Relaxed structures: InBN2

In InBN2, every In atom was replaced by Sc or Sb. Each began in the structure of InBN2, and the atoms and the lattice relaxed within its symmetry.

InBN2 (Pmmn), unstable to distortion according to a learned potential, relaxed in PBE (VASP):
{"group": "Pmmn", "origin": 2, "cell": {"a": 2.873, "b": 5.983, "c": 5.595}, "sites": [["B", "2a", 0.25, 0.25, 0.3732], ["In", "2b", 0.25, 0.75, 0.1416], ["N", "2a", 0.25, 0.25, 0.1187], ["N", "2b", 0.25, 0.75, 0.51]]}

ScBN2 (Pmmn), unstable to distortion according to a learned potential, relaxed in PBE (VASP):
{"group": "Pmmn", "origin": 2, "cell": {"a": 2.844, "b": 4.801, "c": 5.738}, "sites": [["B", "2a", 0.25, 0.25, 0.3923], ["N", "2a", 0.25, 0.25, 0.1296], ["N", "2b", 0.25, 0.75, 0.4908], ["Sc", "2b", 0.25, 0.75, 0.1281]]}

SbBN2 (Pmmn), unstable to distortion according to a learned potential, relaxed in PBE (VASP):
{"group": "Pmmn", "origin": 2, "cell": {"a": 2.729, "b": 4.689, "c": 7.603}, "sites": [["B", "2a", 0.25, 0.25, 0.4397], ["N", "2a", 0.25, 0.25, 0.2466], ["N", "2b", 0.25, 0.75, 0.4686], ["Sb", "2b", 0.25, 0.75, 0.1933]]}

ScBN2 (Pmmn), held on the lattice of InBN2, relaxed in PBE (VASP):
{"group": "Pmmn", "origin": 2, "cell": {"a": 2.873, "b": 5.98, "c": 5.595}, "sites": [["B", "2a", 0.25, 0.25, 0.3719], ["N", "2a", 0.25, 0.25, 0.1067], ["N", "2b", 0.25, 0.75, 0.51], ["Sc", "2b", 0.25, 0.75, 0.1369]]}
